CeSn (Pm-3m)

This crystal was derived from CeSn (I41/amd; itself made from UPb by substitution) by relaxing it anew from the CsCl type structure.

We optimised the atoms and lattice with plane-wave PBEsol in our DFT code, keeping the symmetry. For comparison we relaxed it with the hybrid HSE06 (our DFT code) and the machine-learned potential MACE-MPA-0.

Computing times, on virtual CPUs of a shared Intel Xeon server
Method | k-points | One run
PBEsol (our DFT code) | 10×10×10 | 59 s on 1 CPU
r2SCAN (VASP) | 10×10×10 | not given
HSE06 (our DFT code) | 8×8×8 | 1.8 min on 16 CPUs
HSE03 (our DFT code) | 8×8×8 | 2.3 min on 16 CPUs
MACE-MPA-0 | n/a | under 1 s on 1 CPU
One run is the wall time to compute the 2-atom cell from scratch, at fixed geometry with those k-points, plus any analysis of its bands, orbitals and charges, which differs between methods.

A machine-learned potential finds that this structure, once disturbed, distorts and gains at least 96 meV per atom. HSE06 tends to make a metal's bands too wide and its moments too large, so a GGA is often nearer to measurement. The density of states is a broadened average over interpolated bands, and can be 20% or more from the value at the Fermi level itself. Bulk CeSn (CsCl type) was computed with parallel spins. At its relaxed geometry under PBEsol, the lower of two antiparallel starts ends about 20 meV per magnetic atom higher, and no other order was tried.

The crystal is cubic (Pm-3m). Its primitive cell in extended XYZ format, in Å:
2
Lattice="3.7924 0 0 0 3.7924 0 0 0 3.7924" pbc="T T T"
Ce 0 0 0
Sn 1.896 1.896 1.896

Property | PBEsol | HSE06 | MACE-MPA-0
Formation energy (eV/atom) | −0.493 | −1.023 | −0.512
Spin moment per atom (μB) | 0.64 | 0.62 | n/a
Volume per atom (Å³) | 27.27 | 30.07 | 29.10
Density of states at E_F (states/eV per atom) | 3.85 | 1.17 | n/a
Highest phonon at Γ (cm⁻¹) | 121 | n/a | 108

It has no band gap in PBEsol, and the states at the Fermi level are mainly Ce f. It has none in HSE06 or HSE03 either. In GPAW, PBEsol gives a density of states at E_F of 4.66 states/eV per atom.

At 0 K, PBEsol finds no imaginary vibration at the zone centre, though MACE-MPA-0 finds it unstable against strain. In PBEsol another structure, of space group I41/amd, lies 72 meV/atom lower.